Relaxed structures: Ga6AlP4As3

In Ga6AlP4As3, one P atom in 8 (site 2 of 4) was replaced by Si, Ge or Sn. All runs used one cell of 28 atoms, in which the atoms and the lattice relaxed.

Ga6AlP4As3 (Imm2), relaxed in r2SCAN:
{"group": "Imm2", "cell": {"a": 3.921, "b": 3.921, "c": 38.823}, "sites": [["Al", "2a", 0, 0, 0.9979], ["As", "2b", 0, 0.5, 0.0351], ["As", "2b", 0, 0.5, 0.1786], ["As", "2b", 0, 0.5, 0.3221], ["Ga", "2a", 0, 0, 0.1415], ["Ga", "2a", 0, 0, 0.285], ["Ga", "2a", 0, 0, 0.4284], ["Ga", "2a", 0, 0, 0.5723], ["Ga", "2a", 0, 0, 0.7157], ["Ga", "2a", 0, 0, 0.8592], ["P", "2b", 0, 0.5, 0.4632], ["P", "2b", 0, 0.5, 0.6069], ["P", "2b", 0, 0.5, 0.7504], ["P", "2b", 0, 0.5, 0.8937]]}

Ga6AlP4As3 (Imm2), relaxed in HSE06:
{"group": "Imm2", "cell": {"a": 3.929, "b": 3.93, "c": 38.913}, "sites": [["Al", "2a", 0, 0, 0.9979], ["As", "2b", 0, 0.5, 0.035], ["As", "2b", 0, 0.5, 0.1786], ["As", "2b", 0, 0.5, 0.3221], ["Ga", "2a", 0, 0, 0.1415], ["Ga", "2a", 0, 0, 0.285], ["Ga", "2a", 0, 0, 0.4285], ["Ga", "2a", 0, 0, 0.5722], ["Ga", "2a", 0, 0, 0.7157], ["Ga", "2a", 0, 0, 0.8592], ["P", "2b", 0, 0.5, 0.4633], ["P", "2b", 0, 0.5, 0.6068], ["P", "2b", 0, 0.5, 0.7504], ["P", "2b", 0, 0.5, 0.8939]]}

Si substituting for P (site 2 of 4) in Ga6AlP4As3 (Imm2), 1 in 8, relaxed in r2SCAN:
28
Lattice="-3.9181 3.9186 0 -3.9182 -3.9186 0 1.9591 1.9593 19.5617" pbc="T T T"
Al -3.92 0.002 0.081
Al -3.916 3.917 0.081
P -5.877 0 1.431
P -1.959 0 1.428
Ga -1.963 -1.959 2.785
Ga -1.955 1.959 2.785
P -3.918 -1.959 4.143
P -3.918 1.959 4.122
Ga -3.918 0.012 5.48
Ga -3.918 3.907 5.48
As -5.877 0 6.934
As -1.959 0 6.934
Ga -1.963 -1.959 8.402
Ga -1.955 1.959 8.402
P -3.918 -1.959 9.768
Si -3.918 1.959 9.768
Ga -3.918 -0.004 11.132
Ga 0 0.004 11.132
As -1.959 0 12.601
As -1.959 3.919 12.6
Ga -5.865 1.959 14.054
Ga -1.971 1.96 14.054
P -3.918 1.959 15.414
P 0 1.959 15.392
Ga -3.917 -0.005 16.751
Ga -0.001 0.005 16.751
As -1.959 0 18.199
As -1.959 3.919 18.196

Si substituting for P (site 2 of 4) in Ga6AlP4As3 (Imm2), 1 in 8, relaxed in PBEsol:
28
Lattice="-3.9106 3.9109 0 -3.9106 -3.9108 0 1.9553 1.9554 19.5233" pbc="T T T"
Al -3.913 0.002 0.085
Al -3.908 3.909 0.085
P -5.866 0 1.435
P -1.955 0 1.431
Ga -1.961 -1.954 2.782
Ga -1.95 1.954 2.782
P -3.911 -1.955 4.138
P -3.911 1.955 4.113
Ga -3.911 0.014 5.469
Ga -3.91 3.897 5.469
As -5.866 0 6.923
As -1.955 0 6.923
Ga -1.961 -1.955 8.389
Ga -1.949 1.955 8.389
P -3.911 -1.955 9.748
Si -3.911 1.955 9.748
Ga -3.91 -0.006 11.106
Ga 0 0.006 11.106
As -1.955 0 12.572
As -1.955 3.911 12.572
Ga -5.852 1.955 14.026
Ga -1.969 1.956 14.026
P -3.911 1.955 15.383
P 0 1.955 15.358
Ga -3.91 -0.006 16.714
Ga -0.001 0.006 16.714
As -1.955 0 18.161
As -1.955 3.911 18.157

Si substituting for P (site 2 of 4) in Ga6AlP4As3 (Imm2), 1 in 8, relaxed in HSE06:
28
Lattice="-3.9267 3.9272 0 -3.9267 -3.9272 0 1.9634 1.9636 19.6155" pbc="T T T"
Al -3.928 0.002 0.083
Al -3.925 3.926 0.083
P -5.89 0 1.43
P -1.963 0 1.427
Ga -1.968 -1.963 2.785
Ga -1.959 1.963 2.785
P -3.927 -1.964 4.147
P -3.927 1.964 4.126
Ga -3.927 0.012 5.487
Ga -3.926 3.916 5.487
As -5.89 0 6.949
As -1.963 0 6.948
Ga -1.97 -1.964 8.419
Ga -1.957 1.964 8.419
P -3.927 -1.964 9.795
Si -3.927 1.964 9.794
Ga -3.927 -0.006 11.169
Ga 0 0.006 11.169
As -1.963 0 12.64
As -1.963 3.927 12.639
Ga -5.878 1.963 14.1
Ga -1.975 1.964 14.1
P 0 1.964 15.441
P -3.927 1.964 15.462
Ga -3.926 -0.005 16.804
Ga -0.001 0.005 16.804
As -1.963 0 18.255
As -1.963 3.927 18.252

Ge substituting for P (site 2 of 4) in Ga6AlP4As3 (Imm2), 1 in 8, relaxed in r2SCAN:
28
Lattice="-3.9225 3.923 0 -3.9226 -3.9231 0 1.9613 1.9615 19.5857" pbc="T T T"
Al -3.925 0.002 0.081
Al -3.92 3.921 0.081
P -5.884 0 1.43
P -1.961 0 1.426
Ga -1.967 -1.961 2.781
Ga -1.955 1.961 2.781
P -3.923 -1.962 4.142
P -3.923 1.961 4.114
Ga -3.923 0.016 5.473
Ga -3.922 3.907 5.473
As -5.884 0 6.927
As -1.961 0 6.927
Ga -1.986 -1.961 8.389
Ga -1.937 1.961 8.389
P -3.923 -1.962 9.78
Ge -3.923 1.961 9.78
Ga -3.922 -0.024 11.169
Ga 0 0.024 11.169
As -1.961 0 12.632
As -1.961 3.923 12.631
Ga -5.867 1.961 14.085
Ga -1.978 1.962 14.085
P -3.923 1.961 15.446
P 0 1.962 15.417
Ga -3.922 -0.007 16.778
Ga -0.001 0.007 16.778
As -1.961 0 18.225
As -1.961 3.923 18.221

Ge substituting for P (site 2 of 4) in Ga6AlP4As3 (Imm2), 1 in 8, relaxed in PBEsol:
28
Lattice="-3.9147 3.9148 0 -3.9147 -3.9148 0 1.9573 1.9574 19.5567" pbc="T T T"
Al -3.918 0.003 0.085
Al -3.912 3.912 0.085
P -5.872 0 1.434
P -1.957 0 1.429
Ga -1.965 -1.956 2.779
Ga -1.95 1.956 2.779
P -3.915 -1.957 4.138
P -3.915 1.957 4.105
Ga -3.915 0.018 5.462
Ga -3.914 3.896 5.462
As -5.872 0 6.917
As -1.957 0 6.916
Ga -1.984 -1.957 8.378
Ga -1.93 1.957 8.378
P -3.915 -1.957 9.765
Ge -3.915 1.957 9.765
Ga -3.915 -0.027 11.15
Ga 0 0.027 11.15
As -1.957 0 12.612
As -1.957 3.915 12.611
Ga -5.853 1.957 14.065
Ga -1.976 1.958 14.065
P -3.915 1.957 15.425
P 0 1.957 15.391
Ga -3.913 -0.008 16.751
Ga -0.001 0.008 16.751
As -1.957 0 18.197
As -1.957 3.915 18.191

Ge substituting for P (site 2 of 4) in Ga6AlP4As3 (Imm2), 1 in 8, relaxed in HSE06:
28
Lattice="-3.9315 3.9321 0 -3.9315 -3.9321 0 1.9657 1.966 19.6418" pbc="T T T"
Al -3.934 0.002 0.083
Al -3.929 3.93 0.083
P -5.897 0 1.429
P -1.966 0 1.425
Ga -1.972 -1.965 2.782
Ga -1.96 1.965 2.782
P -3.931 -1.966 4.146
P -3.931 1.966 4.118
Ga -3.932 0.016 5.48
Ga -3.931 3.916 5.48
As -5.897 0 6.941
As -1.966 0 6.94
Ga -1.994 -1.966 8.405
Ga -1.938 1.966 8.405
P -3.931 -1.966 9.808
Ge -3.931 1.966 9.808
Ga -3.931 -0.028 11.209
Ga 0 0.028 11.209
As -1.966 0 12.674
As -1.966 3.932 12.673
Ga -5.881 1.966 14.133
Ga -1.982 1.966 14.133
P -3.931 1.966 15.498
P 0 1.966 15.469
Ga -3.931 -0.007 16.833
Ga -0.001 0.007 16.833
As -1.966 0 18.283
As -1.966 3.932 18.28

Sn substituting for P (site 2 of 4) in Ga6AlP4As3 (Imm2), 1 in 8, relaxed in r2SCAN:
28
Lattice="-3.9346 3.9349 0 -3.9346 -3.9349 0 1.9673 1.9674 19.8001" pbc="T T T"
Al -3.939 0.005 0.081
Al -3.93 3.93 0.081
P -5.902 0 1.427
P -1.967 0 1.42
Ga -1.982 -1.966 2.772
Ga -1.953 1.966 2.772
P -3.935 -1.967 4.147
P -3.935 1.967 4.083
Ga -3.935 0.039 5.454
Ga -3.934 3.896 5.454
As -5.902 0 6.907
As -1.967 0 6.906
Ga -2.075 -1.967 8.353
Ga -1.859 1.967 8.353
P -3.935 -1.967 9.886
Sn -3.935 1.967 9.887
Ga -3.934 -0.108 11.419
Ga 0 0.108 11.419
As -1.967 0 12.867
As -1.967 3.935 12.866
Ga -5.862 1.967 14.319
Ga -2.007 1.968 14.319
P 0 1.967 15.627
P -3.935 1.967 15.692
Ga -3.933 -0.016 17.002
Ga -0.002 0.016 17.002
As -1.967 0 18.447
As -1.967 3.935 18.439

Sn substituting for P (site 2 of 4) in Ga6AlP4As3 (Imm2), 1 in 8, relaxed in PBEsol:
28
Lattice="-3.9254 3.9253 0 -3.9253 -3.9253 0 1.9627 1.9626 19.7723" pbc="T T T"
Al -3.931 0.006 0.085
Al -3.919 3.919 0.085
P -5.888 0 1.432
P -1.963 0 1.422
Ga -1.98 -1.96 2.77
Ga -1.945 1.96 2.77
P -3.925 -1.963 4.145
P -3.925 1.963 4.073
Ga -3.926 0.042 5.444
Ga -3.924 3.883 5.444
As -5.888 0 6.898
As -1.963 0 6.896
Ga -2.074 -1.962 8.344
Ga -1.851 1.962 8.344
P -3.925 -1.963 9.872
Sn -3.925 1.963 9.872
Ga -3.925 -0.112 11.4
Ga 0 0.112 11.4
As -1.963 0 12.847
As -1.963 3.925 12.845
Ga -5.845 1.962 14.3
Ga -2.006 1.964 14.3
P 0 1.963 15.599
P -3.925 1.963 15.673
Ga -3.922 -0.019 16.975
Ga -0.003 0.019 16.975
As -1.963 0 18.42
As -1.963 3.925 18.409

Sn substituting for P (site 2 of 4) in Ga6AlP4As3 (Imm2), 1 in 8, relaxed in HSE06:
28
Lattice="-3.9425 3.943 0 -3.9425 -3.9429 0 1.9712 1.9715 19.8521" pbc="T T T"
Al -3.947 0.005 0.083
Al -3.938 3.938 0.083
P -5.914 0 1.427
P -1.971 0 1.419
Ga -1.986 -1.97 2.774
Ga -1.957 1.97 2.774
P -3.943 1.971 4.088
P -3.942 -1.971 4.151
Ga -3.943 0.038 5.463
Ga -3.942 3.905 5.463
As -5.914 0 6.921
As -1.971 0 6.92
Ga -2.081 -1.971 8.37
Ga -1.861 1.971 8.37
P -3.942 -1.971 9.912
Sn -3.943 1.971 9.913
Ga -3.942 -0.11 11.454
Ga 0 0.11 11.454
As -1.971 0 12.904
As -1.971 3.943 12.903
Ga -5.875 1.971 14.362
Ga -2.01 1.972 14.362
P -3.943 1.972 15.738
P 0 1.971 15.674
Ga -3.94 -0.016 17.052
Ga -0.002 0.016 17.052
As -1.971 0 18.5
As -1.971 3.943 18.492
